Relaxed structures: YNi2B2C

In YNi2B2C, every Y atom was replaced by La or Lu. Each began in the structure of YNi2B2C, and the atoms and the lattice relaxed within its symmetry.

YNi2B2C (I4/mmm), relaxed in WC (Quantum ESPRESSO):
{"group": "I4/mmm", "cell": {"a": 3.506, "c": 10.33}, "sites": [["B", "4e", 0, 0, 0.1444], ["C", "2a", 0, 0, 0], ["Ni", "4d", 0, 0.5, 0.25], ["Y", "2b", 0, 0, 0.5]]}

LaNi2B2C (I4/mmm), relaxed in WC (Quantum ESPRESSO):
{"group": "I4/mmm", "cell": {"a": 3.751, "c": 9.751}, "sites": [["B", "4e", 0, 0, 0.1529], ["C", "2a", 0, 0, 0], ["La", "2b", 0, 0, 0.5], ["Ni", "4d", 0, 0.5, 0.25]]}
